Relaxed structures: HfW2Ti5C8

Shear strain was applied to HfW2Ti5C8 between [010] and [001]. The strain is the decrease of the right angle between them, in hundredths of a radian. Indices refer to the conventional cell of the ordered crystal (C2/m). On the hexagonal axes of the simpler crystal in which Ti and Hf aren't told apart, [001] is of the type <10-10> and [010] is of the type <11-20>. Only the atoms relaxed in the strained cells.

HfW2Ti5C8 (C2/m), +1.12% shear strain between [010] and [001], relaxed in r2SCAN:
{"group": "P-1", "cell": {"a": 3.09, "b": 5.351, "c": 10.284, "alpha": 94.89, "beta": 98.58, "gamma": 90.64}, "sites": [["C", "2i", 0.0661, 0.1955, 0.1316], ["C", "2i", 0.1882, 0.5635, 0.3774], ["C", "2i", 0.3121, 0.9377, 0.6229], ["C", "2i", 0.4354, 0.3184, 0.8708], ["Hf", "1d", 0.5, 0, 0], ["Ti", "1c", 0, 0.5, 0], ["Ti", "2i", 0.1261, 0.8737, 0.2528], ["Ti", "2i", 0.374, 0.6227, 0.7478], ["W", "2i", 0.2496, 0.2501, 0.4996]]}

HfW2Ti5C8 (C2/m), +1.12% shear strain between [010] and [001], relaxed in PBE:
{"group": "P-1", "cell": {"a": 3.096, "b": 5.361, "c": 10.304, "alpha": 94.89, "beta": 98.58, "gamma": 90.64}, "sites": [["C", "2i", 0.0662, 0.1958, 0.1318], ["C", "2i", 0.1881, 0.5635, 0.3771], ["C", "2i", 0.3122, 0.9377, 0.6232], ["C", "2i", 0.4354, 0.3186, 0.8708], ["Hf", "1d", 0.5, 0, 0], ["Ti", "1c", 0, 0.5, 0], ["Ti", "2i", 0.126, 0.8737, 0.2525], ["Ti", "2i", 0.3739, 0.6227, 0.7478], ["W", "2i", 0.2497, 0.25, 0.4996]]}

HfW2Ti5C8 (C2/m), +2.25% shear strain between [010] and [001], relaxed in r2SCAN:
{"group": "P-1", "cell": {"a": 3.09, "b": 5.352, "c": 10.282, "alpha": 94.79, "beta": 98.53, "gamma": 91.29}, "sites": [["C", "2i", 0.0663, 0.1955, 0.1316], ["C", "2i", 0.1877, 0.5636, 0.3774], ["C", "2i", 0.3127, 0.9377, 0.6229], ["C", "2i", 0.4355, 0.3184, 0.8708], ["Hf", "1d", 0.5, 0, 0], ["Ti", "1c", 0, 0.5, 0], ["Ti", "2i", 0.1258, 0.8737, 0.2528], ["Ti", "2i", 0.374, 0.6227, 0.7478], ["W", "2i", 0.2494, 0.2501, 0.4996]]}

HfW2Ti5C8 (C2/m), +2.25% shear strain between [010] and [001], relaxed in PBE:
{"group": "P-1", "cell": {"a": 3.096, "b": 5.362, "c": 10.302, "alpha": 94.79, "beta": 98.53, "gamma": 91.29}, "sites": [["C", "2i", 0.0664, 0.1958, 0.1318], ["C", "2i", 0.1876, 0.5635, 0.3771], ["C", "2i", 0.3128, 0.9377, 0.6232], ["C", "2i", 0.4355, 0.3186, 0.8708], ["Hf", "1d", 0.5, 0, 0], ["Ti", "1c", 0, 0.5, 0], ["Ti", "2i", 0.1258, 0.8737, 0.2525], ["Ti", "2i", 0.3738, 0.6228, 0.7478], ["W", "2i", 0.2496, 0.25, 0.4996]]}

HfW2Ti5C8 (C2/m), +3.38% shear strain between [010] and [001], relaxed in r2SCAN:
{"group": "P-1", "cell": {"a": 3.09, "b": 5.352, "c": 10.281, "alpha": 94.69, "beta": 98.47, "gamma": 91.94}, "sites": [["C", "2i", 0.0666, 0.1955, 0.1316], ["C", "2i", 0.1872, 0.5636, 0.3774], ["C", "2i", 0.3134, 0.9377, 0.6228], ["C", "2i", 0.4355, 0.3184, 0.8709], ["Hf", "1d", 0.5, 0, 0], ["Ti", "1c", 0, 0.5, 0], ["Ti", "2i", 0.1255, 0.8737, 0.2528], ["Ti", "2i", 0.3742, 0.6228, 0.7479], ["W", "2i", 0.2492, 0.2503, 0.4996]]}

HfW2Ti5C8 (C2/m), +3.38% shear strain between [010] and [001], relaxed in PBE:
{"group": "P-1", "cell": {"a": 3.097, "b": 5.362, "c": 10.301, "alpha": 94.69, "beta": 98.47, "gamma": 91.94}, "sites": [["C", "2i", 0.0666, 0.1958, 0.1318], ["C", "2i", 0.1873, 0.5635, 0.3771], ["C", "2i", 0.3132, 0.9377, 0.6232], ["C", "2i", 0.4355, 0.3186, 0.8708], ["Hf", "1d", 0.5, 0, 0], ["Ti", "1c", 0, 0.5, 0], ["Ti", "2i", 0.1256, 0.8737, 0.2525], ["Ti", "2i", 0.3738, 0.6228, 0.7478], ["W", "2i", 0.2494, 0.2501, 0.4996]]}
